Hexagonal Ir6MoSi6 from first principles

Ir6MoSi6 was built from Co6MoSi6 (P6/mmm; itself made from TiCo6Ge6 by substitution) by replacing Co by Ni, then replacing Ni by Ir.

The DFT code relaxed the cell in PBE, with the DFT code's soft PAW datasets, plane waves to 420 eV, Gaussian smearing of 0.1 eV. A copy was also relaxed with the machine-learned potential MACE-MPA-0 and r2SCAN.

Computing times, on virtual CPUs of a shared Intel Xeon (Granite Rapids) server
Method | k-points | One run
PBE | 8×8×4 | 2 min on 2 CPUs
r2SCAN | 8×8×4 | 2.5 min on 2 CPUs
MACE-MPA-0 | n/a | under 1 s on 1 CPU
One run is the wall time to compute the 13-atom cell from scratch, at fixed geometry with those k-points, plus any analysis of its bands, orbitals and charges, which differs between methods.

A machine-learned potential finds that this structure, once disturbed, distorts and gains at least 160 meV per atom. The density of states is a broadened average over interpolated bands, and can be 20% or more from the value at the Fermi level itself. Bulk Ir6MoSi6 was computed with parallel spins. At its relaxed geometry under PBE, the lower of two antiparallel starts ends within 15 meV per magnetic atom, so the true order is left open.

data_Ir6MoSi6
_symmetry_space_group_name_H-M 'P6/mmm'
_symmetry_Int_Tables_number 191
_cell_length_a 5.39
_cell_length_b 5.39
_cell_length_c 7.622
_cell_angle_alpha 90
_cell_angle_beta 90
_cell_angle_gamma 120
loop_
_atom_site_label
_atom_site_fract_x
_atom_site_fract_y
_atom_site_fract_z
Si1 0.3333 0.6667 0
Si2 0.3333 0.6667 0.5
Si3 0 0 0.336
Ir1 0 0.5 0.2498
Mo1 0 0 0

Method | Formation energy (eV/atom) | Spin moment per atom (μB) | Volume per atom (Å³) | Density of states within 0.4 eV of E_F (states/eV per atom)
PBE | −0.267 | 0.12 | 14.75 | 0.46
MACE-MPA-0 | −0.238 | n/a | 14.35 | n/a
r2SCAN | n/a | 0.17 | n/a | 0.32

It has no band gap in PBE, and the states at the Fermi level are mainly Ir d and Mo d.

At 0 K, MACE-MPA-0 finds it unstable, with imaginary vibration at the zone centre (down to 153i cm⁻¹).